AlB3Sb2As2 (Cmm2)

This crystal was built from BP (F-43m) by replacing 25% of the B by Al in an ordered pattern, then replacing P by Sb, then replacing 50% of the Sb by As in an ordered pattern.

Method
PBEsol: plane-wave DFT (VASP), gave the structure
PET-OMAD-S+D3(BJ): machine-learned potential, relaxed for itself

Computing times, on virtual CPUs of a shared server
Method | k-points | One run
PBEsol (VASP) | 5×5×5 | not given
r2SCAN (VASP) | 5×5×5 | not given
HSE06 (PySCF) | 3×3×3 | 10 min on 1 CPU
PET-OMAD-S+D3(BJ) | n/a | under 1 s on 1 CPU
One run is the wall time to compute the 8-atom cell from scratch, at fixed geometry with those k-points, plus any analysis of its bands, orbitals and charges, which differs between methods.

A review of the runs doubts the band gap from HSE06 (PySCF), as the step to a band edge, which was taken from another method's bands, may not hold here.

Structure
{"space_group": "Cmm2 (No. 35)", "abc_angstrom": [7.38, 7.475, 5.273], "angles": [90, 90, 90], "sites": [["Al", "2a", 0, 0, 0.0342], ["B", "4c", 0.25, 0.25, 0.4812], ["B", "2b", 0, 0.5, 0.015], ["As", "4e", 0, 0.2716, 0.263], ["Sb", "4d", 0.2607, 0, 0.7312]]}

Al has 2 As at 2.36 and 2 Sb at 2.50 Å; B has 2 As at 2.15 to 2.18 and 2 Sb at 2.29 to 2.31 Å.

Stability
At 0 K, PET-OMAD-S+D3(BJ) finds no imaginary vibration in a supercell of 64 atoms. In PBEsol it is unstable against its elements.

Properties
Property | PBEsol | PET-OMAD-S+D3(BJ)
Formation energy (eV/atom) | 0.301 | 0.298
Volume per atom (Å³) | 18.18 | 17.61
Bulk modulus (GPa) | n/a | 96

It has no band gap in PBEsol.